Relaxed structures: Ta5Nb

In Ta5Nb, every Nb atom was replaced by Zr or W. Each began in the structure of Ta5Nb, and the atoms and the lattice relaxed within its symmetry.

Ta5Nb (Cmmm), relaxed in r2SCAN+SOC (our DFT code):
{"group": "Cmmm", "cell": {"a": 4.677, "b": 14.012, "c": 3.302}, "sites": [["Nb", "2c", 0, 0.5, 0.5], ["Ta", "2a", 0, 0, 0], ["Ta", "4i", 0, 0.3361, 0], ["Ta", "4j", 0, 0.1696, 0.5]]}

Ta5Nb (Cmmm), relaxed in HSE12s (our DFT code):
{"group": "Cmmm", "cell": {"a": 4.676, "b": 14.046, "c": 3.304}, "sites": [["Nb", "2c", 0, 0.5, 0.5], ["Ta", "2a", 0, 0, 0], ["Ta", "4i", 0, 0.3373, 0], ["Ta", "4j", 0, 0.1702, 0.5]]}

Ta5Nb (Cmmm), relaxed in rev-vdW-DF2 (CP2K):
{"group": "Cmmm", "cell": {"a": 4.667, "b": 13.991, "c": 3.298}, "sites": [["Nb", "2c", 0, 0.5, 0.5], ["Ta", "2a", 0, 0, 0], ["Ta", "4i", 0, 0.335, 0], ["Ta", "4j", 0, 0.1687, 0.5]]}

Ta5Zr (Cmmm), relaxed in r2SCAN (our DFT code):
{"group": "Cmmm", "cell": {"a": 4.748, "b": 14.201, "c": 3.341}, "sites": [["Ta", "2a", 0, 0, 0], ["Ta", "4i", 0, 0.3248, 0], ["Ta", "4j", 0, 0.1654, 0.5], ["Zr", "2c", 0, 0.5, 0.5]]}

Ta5Zr (Cmmm), relaxed in PBEsol (our DFT code):
{"group": "Cmmm", "cell": {"a": 4.703, "b": 14.095, "c": 3.31}, "sites": [["Ta", "2a", 0, 0, 0], ["Ta", "4i", 0, 0.3261, 0], ["Ta", "4j", 0, 0.1659, 0.5], ["Zr", "2c", 0, 0.5, 0.5]]}

Ta5Zr (Cmmm), relaxed in r2SCAN+SOC (our DFT code):
{"group": "Cmmm", "cell": {"a": 4.745, "b": 14.21, "c": 3.341}, "sites": [["Ta", "2a", 0, 0, 0], ["Ta", "4i", 0, 0.3247, 0], ["Ta", "4j", 0, 0.1655, 0.5], ["Zr", "2c", 0, 0.5, 0.5]]}

Ta5Zr (Cmmm), relaxed in HSE12s (our DFT code):
{"group": "Cmmm", "cell": {"a": 4.748, "b": 14.271, "c": 3.342}, "sites": [["Ta", "2a", 0, 0, 0], ["Ta", "4i", 0, 0.3239, 0], ["Ta", "4j", 0, 0.1642, 0.5], ["Zr", "2c", 0, 0.5, 0.5]]}

Ta5Zr (Cmmm), relaxed in HSE06 (our DFT code):
{"group": "Cmmm", "cell": {"a": 4.744, "b": 14.273, "c": 3.339}, "sites": [["Ta", "2a", 0, 0, 0], ["Ta", "4i", 0, 0.3238, 0], ["Ta", "4j", 0, 0.164, 0.5], ["Zr", "2c", 0, 0.5, 0.5]]}

Ta5Zr (Cmmm), relaxed in rev-vdW-DF2 (CP2K):
{"group": "Cmmm", "cell": {"a": 4.731, "b": 14.187, "c": 3.331}, "sites": [["Ta", "2a", 0, 0, 0], ["Ta", "4i", 0, 0.3259, 0], ["Ta", "4j", 0, 0.1659, 0.5], ["Zr", "2c", 0, 0.5, 0.5]]}

Ta5W (Cmmm), relaxed in HSE06 (our DFT code):
{"group": "Cmmm", "cell": {"a": 4.632, "b": 14.017, "c": 3.268}, "sites": [["Ta", "2a", 0, 0, 0], ["Ta", "4i", 0, 0.34, 0], ["Ta", "4j", 0, 0.1715, 0.5], ["W", "2c", 0, 0.5, 0.5]]}

Ta5Zr (Cmmm), held on the lattice of Ta5Nb, relaxed in r2SCAN (our DFT code):
{"group": "Cmmm", "cell": {"a": 4.676, "b": 14.019, "c": 3.302}, "sites": [["Ta", "2a", 0, 0, 0], ["Ta", "4i", 0, 0.3261, 0], ["Ta", "4j", 0, 0.1655, 0.5], ["Zr", "2c", 0, 0.5, 0.5]]}

Ta5Zr (Cmmm), held on the lattice of Ta5Nb, relaxed in PBEsol (our DFT code):
{"group": "Cmmm", "cell": {"a": 4.64, "b": 13.903, "c": 3.28}, "sites": [["Ta", "2a", 0, 0, 0], ["Ta", "4i", 0, 0.3273, 0], ["Ta", "4j", 0, 0.1661, 0.5], ["Zr", "2c", 0, 0.5, 0.5]]}

Ta5Zr (Cmmm), held on the lattice of Ta5Nb, relaxed in r2SCAN+SOC (our DFT code):
{"group": "Cmmm", "cell": {"a": 4.677, "b": 14.014, "c": 3.301}, "sites": [["Ta", "2a", 0, 0, 0], ["Ta", "4i", 0, 0.326, 0], ["Ta", "4j", 0, 0.1656, 0.5], ["Zr", "2c", 0, 0.5, 0.5]]}

Ta5Zr (Cmmm), held on the lattice of Ta5Nb, relaxed in HSE06 (our DFT code):
{"group": "Cmmm", "cell": {"a": 4.675, "b": 14.046, "c": 3.302}, "sites": [["Ta", "2a", 0, 0, 0], ["Ta", "4i", 0, 0.325, 0], ["Ta", "4j", 0, 0.1642, 0.5], ["Zr", "2c", 0, 0.5, 0.5]]}

Ta5Zr (Cmmm), held on the lattice of Ta5Nb, relaxed in rev-vdW-DF2 (CP2K):
{"group": "Cmmm", "cell": {"a": 4.668, "b": 13.989, "c": 3.298}, "sites": [["Ta", "2a", 0, 0, 0], ["Ta", "4i", 0, 0.3272, 0], ["Ta", "4j", 0, 0.1661, 0.5], ["Zr", "2c", 0, 0.5, 0.5]]}
